Relaxed structures: SnGe2N4

One point defect at a time was put into SnGe2N4: Sn vacancy; Ge vacancy (site 1 of 2). The perfect cell has 28 atoms. Its lattice was held, and the atoms relaxed.

A neutral Sn vacancy in SnGe2N4 (P21/m), 28-atom cell, spin-polarized, relaxed in r2SCAN:
27
Lattice="0 0 6.3744 8.2667 -0.0422 0 4.0968 7.2639 0" pbc="T T T"
Ge 2.416 1.774 1.038
N 7.344 2.231 1.038
N 4.114 2.516 1.038
Ge 4.33 4.367 1.038
N 10.931 5.174 1.038
N 6.425 7.22 1.038
N 1.564 2.267 2.632
Ge 8.107 2.882 2.631
N 8.333 4.693 2.628
N 5.199 4.787 2.634
Ge 10.01 5.463 2.634
Sn 6.843 6.073 2.609
N 9.316 7.185 2.667
Sn 5.609 1.201 4.225
Ge 2.393 1.797 4.225
N 7.315 2.313 4.225
N 4.068 2.521 4.225
Ge 4.342 4.335 4.225
N 10.93 5.075 4.225
N 6.746 7.245 4.225
N 1.564 2.267 5.818
Ge 8.107 2.882 5.82
N 8.333 4.693 5.822
N 5.199 4.787 5.816
Ge 10.01 5.463 5.816
Sn 6.843 6.073 5.841
N 9.316 7.185 5.783

A neutral Sn vacancy in SnGe2N4 (P21/m), 28-atom cell, spin-polarized, relaxed in PBEsol:
27
Lattice="0 0 6.3797 8.2689 -0.0508 0 4.0903 7.2663 0" pbc="T T T"
Ge 2.404 1.795 1.039
N 7.234 2.276 1.039
N 4.096 2.556 1.039
Ge 4.413 4.399 1.039
N 10.977 5.167 1.039
N 6.416 7.238 1.039
N 1.557 2.305 2.626
Ge 8.057 2.827 2.61
N 8.348 4.644 2.627
N 5.282 4.802 2.638
Ge 10.035 5.44 2.644
Sn 6.958 6.148 2.625
N 9.208 7.098 2.725
N 2.405 -0.01 4.229
Sn 5.578 1.146 4.229
Ge 2.365 1.818 4.229
N 7.298 2.252 4.229
N 4.07 2.52 4.229
Ge 4.411 4.355 4.229
N 10.983 5.084 4.229
N 9.208 7.098 5.732
N 1.557 2.305 5.831
Ge 8.057 2.827 5.847
N 8.348 4.644 5.831
N 5.282 4.802 5.819
Ge 10.035 5.44 5.814
Sn 6.958 6.148 5.833

A neutral Ge vacancy (site 1 of 2) in SnGe2N4 (P21/m), 28-atom cell, spin-polarized, relaxed in r2SCAN:
27
Lattice="0 0 6.3744 8.2667 -0.0422 0 4.0968 7.2639 0" pbc="T T T"
Sn 5.559 1.177 1.039
Ge 2.34 1.776 1.031
N 4.013 2.503 1.011
Ge 4.323 4.307 1.032
N 11.021 5.254 0.964
N 6.638 7.224 1.024
N 7.243 2.34 1.053
N 5.157 -0.014 2.62
N 1.486 2.223 2.617
N 5.208 4.746 2.609
Sn 6.855 6.041 2.612
Ge 8.054 2.869 2.652
N 8.298 4.653 3.02
Sn 5.555 1.166 4.216
Ge 2.339 1.785 4.212
N 4.016 2.503 4.223
Ge 4.313 4.312 4.188
N 6.642 7.233 4.205
N 7.246 2.329 4.253
N 11.043 5.287 4.312
N 5.419 -0.019 5.817
N 1.498 2.251 5.812
Ge 8.057 2.879 5.843
N 5.199 4.76 5.796
Ge 10.001 5.458 5.812
Sn 6.803 6.057 5.799
N 8.327 4.699 6.004

A neutral Ge vacancy (site 1 of 2) in SnGe2N4 (P21/m), 28-atom cell, spin-polarized, relaxed in PBEsol:
27
Lattice="0 0 6.3797 8.2689 -0.0508 0 4.0903 7.2663 0" pbc="T T T"
N 11.159 5.353 0.883
Sn 5.543 1.094 1.044
Ge 2.321 1.805 1.027
N 4.031 2.509 0.997
Ge 4.381 4.338 1.036
N 6.516 7.244 1.011
N 7.217 2.288 1.064
N 1.483 2.286 2.615
N 5.286 4.752 2.612
Sn 6.975 6.122 2.604
N 9.166 7.189 2.607
Ge 8.013 2.862 2.667
N 8.248 4.625 3.12
N 2.433 -0.009 4.201
Sn 5.525 1.086 4.189
Ge 2.318 1.818 4.215
N 4.029 2.51 4.232
Ge 4.36 4.34 4.183
N 7.232 2.241 4.266
N 11.068 5.264 4.325
N 1.496 2.313 5.815
N 5.291 4.725 5.791
Ge 10.026 5.414 5.822
Sn 6.879 6.109 5.79
N 9.351 7.179 5.806
Ge 8.016 2.856 5.855
N 8.327 4.673 6.072
